Relaxed structures: Fe2Co2Pd4As3P

Shear strain was applied to Fe2Co2Pd4As3P between [010] and [001]. The strain is the decrease of the right angle between them, in hundredths of a radian. Indices refer to the conventional cell of the ordered crystal (Fmm2). On the tetragonal axes of the simpler crystal in which As and P aren't told apart, [001] is of the type <001> and [010] is of the type <100>. Only the atoms relaxed in the strained cells.

Fe2Co2Pd4As3P (Fmm2), relaxed in r2SCAN+rVV10:
{"group": "Fmm2", "cell": {"a": 7.295, "b": 7.345, "c": 11.957}, "sites": [["As", "4a", 0, 0, 0.1359], ["As", "8b", 0.25, 0.25, 0.3613], ["Co", "8c", 0, 0.2464, 0.7453], ["Fe", "8d", 0.2465, 0, 0.7467], ["P", "4a", 0, 0, 0.6442], ["Pd", "4a", 0, 0, 0.4505], ["Pd", "4a", 0, 0, 0.9351], ["Pd", "8b", 0.25, 0.25, 0.0639]]}

Fe2Co2Pd4As3P (Fmm2), relaxed in HSEsol:
{"group": "Fmm2", "cell": {"a": 7.189, "b": 7.256, "c": 11.823}, "sites": [["As", "4a", 0, 0, 0.1366], ["As", "8b", 0.25, 0.25, 0.3607], ["Co", "8c", 0, 0.2466, 0.7453], ["Fe", "8d", 0.2466, 0, 0.7469], ["P", "4a", 0, 0, 0.6448], ["Pd", "4a", 0, 0, 0.4499], ["Pd", "4a", 0, 0, 0.9358], ["Pd", "8b", 0.25, 0.25, 0.0636]]}

Fe2Co2Pd4As3P (Fmm2), +1.2% shear strain between [010] and [001], relaxed in r2SCAN:
{"group": "Cm", "cell": {"a": 7.377, "b": 7.327, "c": 7.002, "beta": 121.1}, "sites": [["As", "2a", 0.3623, 0, 0.2279], ["As", "4b", 0.3913, 0.2499, 0.7782], ["Co", "2a", 0.0015, 0, 0.0096], ["Co", "2a", 0.0091, 0.5, 0.0099], ["Fe", "4b", 0.254, 0.2536, 0.0068], ["P", "2a", 0.354, 0.5, 0.2107], ["Pd", "2a", 0.0468, 0, 0.5969], ["Pd", "2a", 0.0657, 0.5, 0.6294], ["Pd", "4b", 0.185, 0.2501, 0.3728]]}

Fe2Co2Pd4As3P (Fmm2), +1.2% shear strain between [010] and [001], relaxed in PBEsol:
{"group": "Cm", "cell": {"a": 7.303, "b": 7.253, "c": 6.965, "beta": 120.93}, "sites": [["As", "2a", 0.3638, 0, 0.2313], ["As", "4b", 0.389, 0.2498, 0.7738], ["Co", "2a", 0.0012, 0, 0.009], ["Co", "2a", 0.0083, 0.5, 0.0091], ["Fe", "4b", 0.2535, 0.2534, 0.0062], ["P", "2a", 0.3563, 0.5, 0.2156], ["Pd", "2a", 0.051, 0, 0.6037], ["Pd", "2a", 0.0679, 0.5, 0.6324], ["Pd", "4b", 0.1833, 0.2505, 0.3694]]}

Fe2Co2Pd4As3P (Fmm2), +1.2% shear strain between [010] and [001], relaxed in r2SCAN+rVV10:
{"group": "Cm", "cell": {"a": 7.346, "b": 7.294, "c": 6.978, "beta": 121.07}, "sites": [["As", "2a", 0.3624, 0, 0.2283], ["As", "4b", 0.3909, 0.2499, 0.7774], ["Co", "2a", 0.0014, 0, 0.0094], ["Co", "2a", 0.0086, 0.5, 0.0096], ["Fe", "4b", 0.2538, 0.2535, 0.0065], ["P", "2a", 0.3544, 0.5, 0.2116], ["Pd", "2a", 0.0482, 0, 0.599], ["Pd", "2a", 0.0661, 0.5, 0.6298], ["Pd", "4b", 0.1848, 0.2502, 0.3723]]}

Fe2Co2Pd4As3P (Fmm2), +1.2% shear strain between [010] and [001], relaxed in HSE06:
{"group": "Cm", "cell": {"a": 7.326, "b": 7.263, "c": 6.961, "beta": 121.06}, "sites": [["As", "2a", 0.3614, 0, 0.2263], ["As", "4b", 0.3919, 0.2498, 0.7795], ["Co", "2a", 0.0015, 0, 0.0095], ["Co", "2a", 0.0089, 0.5, 0.0101], ["Fe", "4b", 0.2539, 0.2535, 0.0065], ["P", "2a", 0.3533, 0.5, 0.2092], ["Pd", "2a", 0.0473, 0, 0.5977], ["Pd", "2a", 0.0647, 0.5, 0.6278], ["Pd", "4b", 0.1857, 0.2501, 0.3737]]}

Fe2Co2Pd4As3P (Fmm2), +2.4% shear strain between [010] and [001], relaxed in r2SCAN:
{"group": "Cm", "cell": {"a": 7.377, "b": 7.327, "c": 6.964, "beta": 120.6}, "sites": [["As", "2a", 0.3607, 0, 0.228], ["As", "4b", 0.3935, 0.2498, 0.7781], ["Co", "2a", 0.0018, 0, 0.0096], ["Co", "2a", 0.0096, 0.5, 0.0102], ["Fe", "4b", 0.2546, 0.2536, 0.0068], ["P", "2a", 0.3527, 0.5, 0.2106], ["Pd", "2a", 0.0451, 0, 0.5967], ["Pd", "2a", 0.0666, 0.5, 0.6295], ["Pd", "4b", 0.1837, 0.2503, 0.3728]]}

Fe2Co2Pd4As3P (Fmm2), +2.4% shear strain between [010] and [001], relaxed in PBEsol:
{"group": "Cm", "cell": {"a": 7.304, "b": 7.253, "c": 6.928, "beta": 120.42}, "sites": [["As", "2a", 0.362, 0, 0.2315], ["As", "4b", 0.3911, 0.2496, 0.7738], ["Co", "2a", 0.0014, 0, 0.009], ["Co", "2a", 0.0085, 0.5, 0.0093], ["Fe", "4b", 0.2539, 0.2533, 0.0061], ["P", "2a", 0.3548, 0.5, 0.2156], ["Pd", "2a", 0.0501, 0, 0.6036], ["Pd", "2a", 0.0696, 0.5, 0.6326], ["Pd", "4b", 0.1819, 0.2509, 0.3694]]}

Fe2Co2Pd4As3P (Fmm2), +2.4% shear strain between [010] and [001], relaxed in r2SCAN+rVV10:
{"group": "Cm", "cell": {"a": 7.346, "b": 7.294, "c": 6.941, "beta": 120.57}, "sites": [["As", "2a", 0.3607, 0, 0.2284], ["As", "4b", 0.393, 0.2497, 0.7773], ["Co", "2a", 0.0017, 0, 0.0094], ["Co", "2a", 0.009, 0.5, 0.0098], ["Fe", "4b", 0.2543, 0.2535, 0.0065], ["P", "2a", 0.3529, 0.5, 0.2116], ["Pd", "2a", 0.0469, 0, 0.5988], ["Pd", "2a", 0.0673, 0.5, 0.6299], ["Pd", "4b", 0.1834, 0.2505, 0.3722]]}

Fe2Co2Pd4As3P (Fmm2), +2.4% shear strain between [010] and [001], relaxed in HSE06:
{"group": "Cm", "cell": {"a": 7.327, "b": 7.263, "c": 6.924, "beta": 120.56}, "sites": [["As", "2a", 0.3597, 0, 0.2264], ["As", "4b", 0.394, 0.2496, 0.7795], ["Co", "2a", 0.0017, 0, 0.0095], ["Co", "2a", 0.0093, 0.5, 0.0104], ["Fe", "4b", 0.2544, 0.2535, 0.0065], ["P", "2a", 0.3518, 0.5, 0.2091], ["Pd", "2a", 0.0457, 0, 0.5976], ["Pd", "2a", 0.0655, 0.5, 0.6278], ["Pd", "4b", 0.1847, 0.2502, 0.3737]]}

Fe2Co2Pd4As3P (Fmm2), +3.6% shear strain between [010] and [001], relaxed in r2SCAN:
{"group": "Cm", "cell": {"a": 7.378, "b": 7.327, "c": 6.927, "beta": 120.09}, "sites": [["As", "2a", 0.359, 0, 0.2281], ["As", "4b", 0.3956, 0.2496, 0.7781], ["Co", "2a", 0.0021, 0, 0.0097], ["Co", "2a", 0.0099, 0.5, 0.0104], ["Fe", "4b", 0.255, 0.2536, 0.0067], ["P", "2a", 0.3511, 0.5, 0.2105], ["Pd", "2a", 0.0439, 0, 0.5966], ["Pd", "2a", 0.0676, 0.5, 0.6296], ["Pd", "4b", 0.1827, 0.2508, 0.3728]]}

Fe2Co2Pd4As3P (Fmm2), +3.6% shear strain between [010] and [001], relaxed in PBEsol:
{"group": "Cm", "cell": {"a": 7.304, "b": 7.253, "c": 6.891, "beta": 119.92}, "sites": [["As", "2a", 0.3602, 0, 0.2318], ["As", "4b", 0.3931, 0.2494, 0.7736], ["Co", "2a", 0.0016, 0, 0.0091], ["Co", "2a", 0.0087, 0.5, 0.0095], ["Fe", "4b", 0.2542, 0.2533, 0.006], ["P", "2a", 0.3532, 0.5, 0.2155], ["Pd", "2a", 0.0493, 0, 0.6034], ["Pd", "2a", 0.0714, 0.5, 0.6329], ["Pd", "4b", 0.1805, 0.2514, 0.3693]]}

Fe2Co2Pd4As3P (Fmm2), +3.6% shear strain between [010] and [001], relaxed in r2SCAN+rVV10:
{"group": "Cm", "cell": {"a": 7.347, "b": 7.294, "c": 6.903, "beta": 120.06}, "sites": [["As", "2a", 0.3591, 0, 0.2287], ["As", "4b", 0.3951, 0.2495, 0.7773], ["Co", "2a", 0.002, 0, 0.0093], ["Co", "2a", 0.0095, 0.5, 0.0102], ["Fe", "4b", 0.2548, 0.2534, 0.0064], ["P", "2a", 0.3515, 0.5, 0.2115], ["Pd", "2a", 0.0455, 0, 0.5986], ["Pd", "2a", 0.0685, 0.5, 0.63], ["Pd", "4b", 0.182, 0.2507, 0.3722]]}

Fe2Co2Pd4As3P (Fmm2), +3.6% shear strain between [010] and [001], relaxed in HSE06:
{"group": "Cm", "cell": {"a": 7.327, "b": 7.263, "c": 6.886, "beta": 120.06}, "sites": [["As", "2a", 0.3581, 0, 0.2265], ["As", "4b", 0.3962, 0.2496, 0.7795], ["Co", "2a", 0.0021, 0, 0.0097], ["Co", "2a", 0.0096, 0.5, 0.0106], ["Fe", "4b", 0.2549, 0.2535, 0.0064], ["P", "2a", 0.3502, 0.5, 0.209], ["Pd", "2a", 0.0443, 0, 0.5972], ["Pd", "2a", 0.066, 0.5, 0.6278], ["Pd", "4b", 0.1837, 0.2504, 0.3737]]}

Fe2Co2Pd4As3P (Fmm2), +3.6% shear strain between [010] and [001], relaxed in HSEsol:
{"group": "Cm", "cell": {"a": 7.256, "b": 7.19, "c": 6.825, "beta": 120.03}, "sites": [["As", "2a", 0.3581, 0, 0.227], ["As", "4b", 0.3957, 0.2496, 0.7786], ["Co", "2a", 0.002, 0, 0.0095], ["Co", "2a", 0.0091, 0.5, 0.0102], ["Fe", "4b", 0.2546, 0.2533, 0.006], ["P", "2a", 0.3506, 0.5, 0.2101], ["Pd", "2a", 0.0463, 0, 0.5996], ["Pd", "2a", 0.067, 0.5, 0.6285], ["Pd", "4b", 0.1832, 0.2507, 0.3729]]}
